Crystal record: YGa2InN4 (P2/m)

This crystal was derived from YSc2InN4 (P2/m; itself made from ScN by substitution) by replacing Sc by Ga.

How was it computed?
PBEsol: plane-wave DFT, gave the structure
HSE06: hybrid DFT, at the PBEsol geometry
PET-OMAD-S+D3(BJ): machine-learned potential, relaxed for itself

Computing times, on virtual CPUs of a shared Intel Xeon (Granite Rapids) server
Method | k-points | One run
PBEsol | 5×7×5 | 38 s on 1 CPU
r2SCAN | 5×7×5 | 29 s on 1 CPU
HSE06 | 3×4×3 | 2.3 min on 1 CPU
PET-OMAD-S+D3(BJ) | n/a | under 1 s on 1 CPU
One run is the wall time to compute the 8-atom cell from scratch, at fixed geometry with those k-points, plus any analysis of its bands, orbitals and charges, which differs between methods.

A machine-learned potential finds that this structure, once disturbed, distorts and gains at least 57 meV per atom.

Where are the atoms?
The crystal is monoclinic (P2/m). Its primitive cell in fractional coordinates:
a, b, c = 5.467, 3.227, 5.45 Å; α, β, γ = 90°, 108.68°, 90°
N 0.7821 0 0.252
N 0.2179 0 0.748
N 0.2296 0.5 0.239
N 0.7704 0.5 0.761
Ga 0 0 0
Ga 0 0.5 0.5
Y 0.5 0 0.5
In 0.5 0.5 0

Y has 6 N at 2.34 to 2.35 Å; In has 6 N at 2.26 to 2.35 Å; Ga has 6 N at 2.09 to 2.20 Å.

What does the calculation predict?
Property | Method and value
Band gap (eV) | PBEsol gives 0.32, HSE06 gives 1.34
Formation energy (eV/atom) | PBEsol gives −0.427, PET-OMAD-S+D3(BJ) gives −0.581
Volume per atom (Å³) | PBEsol gives 11.39, PET-OMAD-S+D3(BJ) gives 11.14
Bulk modulus (GPa) | PBEsol gives 190, PET-OMAD-S+D3(BJ) gives 198
Shear modulus (GPa) | PBEsol gives 79, PET-OMAD-S+D3(BJ) gives 84
Debye temperature from elasticity (K) | PBEsol gives 488, PET-OMAD-S+D3(BJ) gives 501

In PBEsol the gap is indirect; the valence edge is mainly N p; the conduction edge is mainly N s, Ga s and In s.

What is known of its stability?
At 0 K, PBEsol finds no imaginary vibration at the zone centre.